Relaxed structures: Fe2Ga

Hydrostatic pressure was applied to Fe2Ga. The atoms and the lattice relaxed at each pressure.

Fe2Ga (Cmmm), at 3 GPa, spin-polarized, relaxed in PBEsol (VASP):
{"group": "Cmmm", "cell": {"a": 4.019, "b": 6.969, "c": 2.49}, "sites": [["Fe", "4j", 0, 0.3331, 0.5], ["Ga", "2a", 0, 0, 0]]}

Fe2Ga (Cmmm), at 6 GPa, spin-polarized, relaxed in PBEsol (VASP):
{"group": "Cmmm", "cell": {"a": 3.998, "b": 6.933, "c": 2.477}, "sites": [["Fe", "4j", 0, 0.3334, 0.5], ["Ga", "2a", 0, 0, 0]]}

Fe2Ga (Cmmm), at 9 GPa, spin-polarized, relaxed in PBEsol (VASP):
{"group": "Cmmm", "cell": {"a": 3.978, "b": 6.899, "c": 2.466}, "sites": [["Fe", "4j", 0, 0.3336, 0.5], ["Ga", "2a", 0, 0, 0]]}

Fe2Ga (Cmmm), at 12 GPa, spin-polarized, relaxed in PBEsol (VASP):
{"group": "Cmmm", "cell": {"a": 3.96, "b": 6.866, "c": 2.455}, "sites": [["Fe", "4j", 0, 0.3338, 0.5], ["Ga", "2a", 0, 0, 0]]}
